Relaxed structures: ZrTiN2

One point defect at a time was put into ZrTiN2: N vacancy; Ti vacancy; Zr-on-Ti antisite. The perfect cell has 28 atoms. Its lattice was held, and the atoms relaxed.

A neutral N vacancy in ZrTiN2 (R-3m), 28-atom cell, relaxed in LDA (VASP):
{"group": "R3", "cell": {"a": 8.17, "c": 15.078}, "sites": [["N", "3a", 0, 0, 0.0304], ["N", "9b", 0.0467, 0.2355, 0.6943], ["N", "9b", 0.0493, 0.2386, 0.2086], ["N", "9b", 0.1434, 0.7158, 0.5418], ["N", "9b", 0.1436, 0.7161, 0.0298], ["Ti", "3a", 0, 0, 0.2855], ["Ti", "9b", 0.0471, 0.2373, 0.9517], ["Ti", "9b", 0.1314, 0.7167, 0.2897], ["Zr", "3a", 0, 0, 0.7851], ["Zr", "9b", 0.0471, 0.2428, 0.4502], ["Zr", "9b", 0.1426, 0.7153, 0.7864]]}

A neutral Ti vacancy in ZrTiN2 (R-3m), 28-atom cell, relaxed in LDA (VASP):
{"group": "R-3", "cell": {"a": 8.17, "c": 15.078}, "sites": [["N", "6c", 0, 0, 0.2556], ["N", "18f", 0.0488, 0.2381, 0.4119], ["N", "18f", 0.0535, 0.2535, 0.9202], ["Ti", "18f", 0.0505, 0.2446, 0.6688], ["Zr", "3b", 0, 0, 0.5], ["Zr", "18f", 0.0519, 0.2326, 0.1605]]}

A neutral Zr-on-Ti antisite in ZrTiN2 (R-3m), 28-atom cell, relaxed in LDA (VASP):
{"group": "R-3", "cell": {"a": 8.17, "c": 15.078}, "sites": [["N", "6c", 0, 0, 0.2562], ["N", "18f", 0.0462, 0.2374, 0.4107], ["N", "18f", 0.0502, 0.2457, 0.921], ["Ti", "18f", 0.0448, 0.2343, 0.6667], ["Zr", "3a", 0, 0, 0], ["Zr", "3b", 0, 0, 0.5], ["Zr", "18f", 0.0491, 0.239, 0.1675]]}
